Relaxed structures: InAlSe2Te

Sheets with different numbers of (001) layers were taken from layered InAlSe2Te, stacked as in the bulk. Indices refer to the conventional cell of the ordered crystal (Cm). Each sheet stands free in vacuum, and its atoms and in-plane lattice relaxed.

A sheet of InAlSe2Te (Cm), 1 layer, relaxed in PBE+D3(BJ) (VASP):
5
Lattice="3.874 0 0 -1.937 3.4099 0 0 0 19.579" pbc="T T F"
Se 1.937 1.171 6.493
Al 0 2.36 7.646
Te 1.937 3.145 9.549
In 1.937 1.194 11.702
Se 0 2.359 13.086

A sheet of InAlSe2Te (Cm), 2 layers, relaxed in PBE+D3(BJ) (VASP):
10
Lattice="3.8734 0 0 -1.9367 3.4117 0 0 0 29.2098" pbc="T T F"
Se 1.937 1.166 6.488
Al 0 2.357 7.64
Te 1.937 3.134 9.546
In 1.937 1.181 11.701
Se 0 2.347 13.078
Se 1.937 1.233 16.138
Al 0 2.42 17.287
Te 1.937 3.217 19.181
In 1.937 1.257 21.332
Se 0 2.421 22.716
